Computed properties of Ba3CaTe4 (Cmmm)

The starting structure is a calculated one from the Alexandria database (agm003560307).

The geometry is from r2SCAN (our DFT code, 500 eV cutoff) under symmetry constraints. Single-point runs followed with the hybrid HSE06 (our DFT code). Values from PBEsol (our DFT code) follow a separate relaxation.

Computing times, on virtual CPUs of a shared AMD EPYC server
Method | k-points | One run
r2SCAN (our DFT code) | 3×3×5 | 54 s on 1 CPU
PBEsol (our DFT code) | 3×3×5 | 28 s on 1 CPU
GLLB-SC (GPAW) | 3×3×5 | not given
mBEEF (VASP) | 3×3×5 | not given
r2SCAN0 (VASP) | 2×2×3 | not given
HSE06 (our DFT code) | 2×2×3 | 69 s on 1 CPU
One run is the wall time to compute the 8-atom cell from scratch, at fixed geometry with those k-points, plus any analysis of its bands, orbitals and charges, which differs between methods.

Spin-orbit coupling is left out of the properties listed below, though the crystal holds Te.

The crystal is orthorhombic (Cmmm). Its primitive cell in POSCAR format:
Ba3CaTe4
1.0
-8.4566 -0.0016 0
2.8165 -7.9738 0
0 0 4.8831
Ca Te Ba
1 4 3
Direct
0.5 0.5 0
0.2663 0.2663 0.5
0.7337 0.7337 0.5
0.7413 0.2587 0
0.2587 0.7413 0
0 0 0
0 0.5 0.5
0.5 0 0.5

Ba has 6 Te at 3.46 to 3.57 Å; Ca has 6 Te at 3.33 to 3.34 Å.

Property | r2SCAN | HSE06 | PBEsol
Band gap (eV) | 1.92 | 2.27 | 1.37
Formation energy (eV/atom) | −2.038 | n/a | −1.730
Volume per atom (Å³) | 41.16 | n/a | 39.17
Mean static permittivity | 12.6 | n/a | 13.8
Bulk modulus (GPa) | n/a | n/a | 34
Harmonic-mean hole mass (m_e) | 0.40 | n/a | 0.35

In r2SCAN the gap is nearly direct; the valence edge is mainly Te p; the conduction edge is mainly Ba d. r2SCAN0 typically makes a semiconductor's gap 0.7 eV too wide. The hybrid r2SCAN0 in the program VASP disagrees on the band gap, giving 3.16 eV. GLLB-SC in the program GPAW disagrees on the band gap, giving 3.16 eV.

At 0 K, r2SCAN finds no imaginary vibration at the zone centre.